Relaxed structures: Sc4Ir2In

In Sc4Ir2In, one Ir atom in 8 was replaced by Pd or Pt. All runs used one cell of 28 atoms, in which the atoms and the lattice relaxed.

Sc4Ir2In (R-3m), relaxed in r2SCAN:
{"group": "R-3m", "cell": {"a": 4.668, "c": 22.189}, "sites": [["In", "3a", 0, 0, 0], ["Ir", "6c", 0, 0, 0.2532], ["Sc", "6c", 0, 0, 0.133], ["Sc", "6c", 0, 0, 0.3871]]}

Sc4Ir2In (R-3m), relaxed in PBEsol:
{"group": "R-3m", "cell": {"a": 4.632, "c": 21.995}, "sites": [["In", "3a", 0, 0, 0], ["Ir", "6c", 0, 0, 0.2536], ["Sc", "6c", 0, 0, 0.133], ["Sc", "6c", 0, 0, 0.3872]]}

Sc4Ir2In (R-3m), relaxed in HSE06:
{"group": "R-3m", "cell": {"a": 4.674, "c": 22.086}, "sites": [["In", "3a", 0, 0, 0], ["Ir", "6c", 0, 0, 0.2539], ["Sc", "6c", 0, 0, 0.1335], ["Sc", "6c", 0, 0, 0.388]]}

Pd substituting for Ir in Sc4Ir2In (R-3m), 1 in 8, relaxed in r2SCAN:
{"group": "R3m", "cell": {"a": 9.345, "c": 22.299}, "sites": [["In", "3a", 0, 0, 0.5007], ["In", "9b", 0.0095, 0.5047, 0.4994], ["Ir", "3a", 0, 0, 0.2476], ["Ir", "9b", 0.0007, 0.5003, 0.7523], ["Ir", "9b", 0.0014, 0.5007, 0.2469], ["Pd", "3a", 0, 0, 0.7566], ["Sc", "3a", 0, 0, 0.1193], ["Sc", "3a", 0, 0, 0.3688], ["Sc", "3a", 0, 0, 0.6325], ["Sc", "3a", 0, 0, 0.896], ["Sc", "9b", 0.0001, 0.5, 0.8852], ["Sc", "9b", 0.0021, 0.5011, 0.1116], ["Sc", "9b", 0.1732, 0.3465, 0.965], ["Sc", "9b", 0.1781, 0.3563, 0.6991]]}

Pd substituting for Ir in Sc4Ir2In (R-3m), 1 in 8, relaxed in PBEsol:
{"group": "R3m", "cell": {"a": 9.274, "c": 22.082}, "sites": [["In", "3a", 0, 0, 0.5008], ["In", "9b", 0.0104, 0.5052, 0.4994], ["Ir", "3a", 0, 0, 0.2472], ["Ir", "9b", 0.0009, 0.5005, 0.7527], ["Ir", "9b", 0.0015, 0.5008, 0.2464], ["Pd", "3a", 0, 0, 0.7575], ["Sc", "3a", 0, 0, 0.1194], ["Sc", "3a", 0, 0, 0.3688], ["Sc", "3a", 0, 0, 0.633], ["Sc", "3a", 0, 0, 0.8964], ["Sc", "9b", 0.0003, 0.5001, 0.8852], ["Sc", "9b", 0.0021, 0.5011, 0.1112], ["Sc", "9b", 0.1733, 0.3465, 0.965], ["Sc", "9b", 0.1783, 0.3567, 0.6991]]}

Pd substituting for Ir in Sc4Ir2In (R-3m), 1 in 8, relaxed in HSE06:
{"group": "R3m", "cell": {"a": 9.358, "c": 22.208}, "sites": [["In", "3a", 0, 0, 0.5007], ["In", "9b", 0.0083, 0.5041, 0.4996], ["Ir", "3a", 0, 0, 0.247], ["Ir", "9b", 0.0004, 0.5002, 0.7528], ["Ir", "9b", 0.0011, 0.5005, 0.246], ["Pd", "3a", 0, 0, 0.7575], ["Sc", "3a", 0, 0, 0.1184], ["Sc", "3a", 0, 0, 0.3688], ["Sc", "3a", 0, 0, 0.6325], ["Sc", "3a", 0, 0, 0.8979], ["Sc", "9b", 0.0025, 0.5013, 0.1111], ["Sc", "9b", 0.1667, 0.3334, 0.219], ["Sc", "9b", 0.1742, 0.3483, 0.9654], ["Sc", "9b", 0.1786, 0.3572, 0.6984]]}

Pt substituting for Ir in Sc4Ir2In (R-3m), 1 in 8, relaxed in r2SCAN:
{"group": "R3m", "cell": {"a": 9.332, "c": 22.309}, "sites": [["In", "3a", 0, 0, 0.5004], ["In", "9b", 0.0063, 0.5032, 0.4998], ["Ir", "3a", 0, 0, 0.2476], ["Ir", "9b", 0.0007, 0.5003, 0.7525], ["Ir", "9b", 0.001, 0.5005, 0.247], ["Pt", "3a", 0, 0, 0.7542], ["Sc", "3a", 0, 0, 0.1173], ["Sc", "3a", 0, 0, 0.3684], ["Sc", "3a", 0, 0, 0.6325], ["Sc", "3a", 0, 0, 0.893], ["Sc", "9b", 0, 0.5, 0.8857], ["Sc", "9b", 0.0014, 0.5007, 0.1122], ["Sc", "9b", 0.1711, 0.3423, 0.9654], ["Sc", "9b", 0.1742, 0.3484, 0.6996]]}

Pt substituting for Ir in Sc4Ir2In (R-3m), 1 in 8, relaxed in PBEsol:
{"group": "R3m", "cell": {"a": 9.263, "c": 22.096}, "sites": [["In", "3a", 0, 0, 0.5006], ["In", "9b", 0.0073, 0.5036, 0.4997], ["Ir", "3a", 0, 0, 0.2473], ["Ir", "9b", 0.0009, 0.5004, 0.7529], ["Ir", "9b", 0.0011, 0.5006, 0.2465], ["Pt", "3a", 0, 0, 0.755], ["Sc", "3a", 0, 0, 0.1176], ["Sc", "3a", 0, 0, 0.3685], ["Sc", "3a", 0, 0, 0.6329], ["Sc", "3a", 0, 0, 0.8936], ["Sc", "9b", 0.0002, 0.5001, 0.8857], ["Sc", "9b", 0.0016, 0.5008, 0.1118], ["Sc", "9b", 0.1714, 0.3427, 0.9654], ["Sc", "9b", 0.1746, 0.3492, 0.6995]]}

Pt substituting for Ir in Sc4Ir2In (R-3m), 1 in 8, relaxed in HSE06:
{"group": "R3m", "cell": {"a": 9.343, "c": 22.22}, "sites": [["In", "3a", 0, 0, 0.5005], ["In", "9b", 0.0062, 0.5031, 0.4998], ["Ir", "3a", 0, 0, 0.2471], ["Ir", "9b", 0.0006, 0.5003, 0.7531], ["Ir", "9b", 0.0009, 0.5004, 0.2462], ["Pt", "3a", 0, 0, 0.755], ["Sc", "3a", 0, 0, 0.1168], ["Sc", "3a", 0, 0, 0.3683], ["Sc", "3a", 0, 0, 0.6328], ["Sc", "3a", 0, 0, 0.8944], ["Sc", "9b", 0.0014, 0.5007, 0.1114], ["Sc", "9b", 0.1667, 0.3334, 0.2197], ["Sc", "9b", 0.1718, 0.3436, 0.9658], ["Sc", "9b", 0.1748, 0.3497, 0.699]]}
